Relaxed structures: Co3Ni2Cu2

Hydrostatic pressure was applied to Co3Ni2Cu2. The atoms and the lattice relaxed at each pressure.

Co3Ni2Cu2 (R3m), spin-polarized, relaxed in PBEsol (VASP):
{"group": "R3m", "cell": {"a": 2.46, "c": 42.599}, "sites": [["Co", "3a", 0, 0, 0.1431], ["Co", "3a", 0, 0, 0.2837], ["Co", "3a", 0, 0, 0.431], ["Cu", "3a", 0, 0, 0.7152], ["Cu", "3a", 0, 0, 0.9992], ["Ni", "3a", 0, 0, 0.571], ["Ni", "3a", 0, 0, 0.8568]]}

Co3Ni2Cu2 (R3m), at 3 GPa, spin-polarized, relaxed in r2SCAN (VASP):
{"group": "R3m", "cell": {"a": 2.464, "c": 42.873}, "sites": [["Co", "3a", 0, 0, 0.1432], ["Co", "3a", 0, 0, 0.2839], ["Co", "3a", 0, 0, 0.4309], ["Cu", "3a", 0, 0, 0.7151], ["Cu", "3a", 0, 0, 0.9995], ["Ni", "3a", 0, 0, 0.5706], ["Ni", "3a", 0, 0, 0.8569]]}

Co3Ni2Cu2 (R3m), at 3 GPa, spin-polarized, relaxed in PBEsol (VASP):
{"group": "R3m", "cell": {"a": 2.449, "c": 42.389}, "sites": [["Co", "3a", 0, 0, 0.1431], ["Co", "3a", 0, 0, 0.2838], ["Co", "3a", 0, 0, 0.4309], ["Cu", "3a", 0, 0, 0.7152], ["Cu", "3a", 0, 0, 0.9993], ["Ni", "3a", 0, 0, 0.571], ["Ni", "3a", 0, 0, 0.8568]]}

Co3Ni2Cu2 (R3m), at 6 GPa, spin-polarized, relaxed in r2SCAN (VASP):
{"group": "R3m", "cell": {"a": 2.453, "c": 42.653}, "sites": [["Co", "3a", 0, 0, 0.1431], ["Co", "3a", 0, 0, 0.2839], ["Co", "3a", 0, 0, 0.4308], ["Cu", "3a", 0, 0, 0.7151], ["Cu", "3a", 0, 0, 0.9995], ["Ni", "3a", 0, 0, 0.5706], ["Ni", "3a", 0, 0, 0.8569]]}

Co3Ni2Cu2 (R3m), at 6 GPa, spin-polarized, relaxed in PBEsol (VASP):
{"group": "R3m", "cell": {"a": 2.439, "c": 42.194}, "sites": [["Co", "3a", 0, 0, 0.143], ["Co", "3a", 0, 0, 0.2839], ["Co", "3a", 0, 0, 0.4308], ["Cu", "3a", 0, 0, 0.7151], ["Cu", "3a", 0, 0, 0.9993], ["Ni", "3a", 0, 0, 0.571], ["Ni", "3a", 0, 0, 0.8568]]}

Co3Ni2Cu2 (R3m), at 9 GPa, spin-polarized, relaxed in r2SCAN (VASP):
{"group": "R3m", "cell": {"a": 2.443, "c": 42.446}, "sites": [["Co", "3a", 0, 0, 0.5693], ["Co", "3a", 0, 0, 0.716], ["Co", "3a", 0, 0, 0.8569], ["Cu", "3a", 0, 0, 0.0005], ["Cu", "3a", 0, 0, 0.285], ["Ni", "3a", 0, 0, 0.1431], ["Ni", "3a", 0, 0, 0.4293]]}

Co3Ni2Cu2 (R3m), at 9 GPa, spin-polarized, relaxed in PBEsol (VASP):
{"group": "R3m", "cell": {"a": 2.429, "c": 42.012}, "sites": [["Co", "3a", 0, 0, 0.143], ["Co", "3a", 0, 0, 0.2839], ["Co", "3a", 0, 0, 0.4307], ["Cu", "3a", 0, 0, 0.7151], ["Cu", "3a", 0, 0, 0.9993], ["Ni", "3a", 0, 0, 0.571], ["Ni", "3a", 0, 0, 0.8569]]}
